Relaxed structures: Au2AgSn

In Au2AgSn, every Ag atom was replaced by Pd or In. Each began in the structure of Au2AgSn, and the atoms and the lattice relaxed within its symmetry.

Au2PdSn (P-6m2), unstable to distortion according to a learned potential, relaxed in LDA (VASP):
{"group": "P-6m2", "cell": {"a": 4.081, "c": 5.481}, "sites": [["Au", "2g", 0, 0, 0.2552], ["Pd", "1f", "2/3", "1/3", 0.5], ["Sn", "1c", "1/3", "2/3", 0]]}

Au2InSn (P-6m2), relaxed in LDA (VASP):
{"group": "P-6m2", "cell": {"a": 4.233, "c": 5.546}, "sites": [["Au", "2g", 0, 0, 0.2511], ["In", "1f", "2/3", "1/3", 0.5], ["Sn", "1c", "1/3", "2/3", 0]]}

Au2InSn (P-6m2), relaxed in r2SCAN (our DFT code):
{"group": "P-6m2", "cell": {"a": 4.293, "c": 5.637}, "sites": [["Au", "2g", 0, 0, 0.2513], ["In", "1f", "2/3", "1/3", 0.5], ["Sn", "1c", "1/3", "2/3", 0]]}

Au2InSn (P-6m2), held on the lattice of Au2AgSn, relaxed in PBEsol (our DFT code) (doubtful):
{"group": "P-6m2", "cell": {"a": 4.214, "c": 5.499}, "sites": [["Au", "2g", 0, 0, 0.2509], ["In", "1f", "2/3", "1/3", 0.5], ["Sn", "1c", "1/3", "2/3", 0]]}

Au2InSn (P-6m2), held on the lattice of Au2AgSn, relaxed in LDA (VASP):
{"group": "P-6m2", "cell": {"a": 4.16, "c": 5.488}, "sites": [["Au", "2g", 0, 0, 0.2509], ["In", "1f", "2/3", "1/3", 0.5], ["Sn", "1c", "1/3", "2/3", 0]]}

Au2InSn (P-6m2), held on the lattice of Au2AgSn, relaxed in r2SCAN (our DFT code):
{"group": "P-6m2", "cell": {"a": 4.231, "c": 5.607}, "sites": [["Au", "2g", 0, 0, 0.2511], ["In", "1f", "2/3", "1/3", 0.5], ["Sn", "1c", "1/3", "2/3", 0]]}
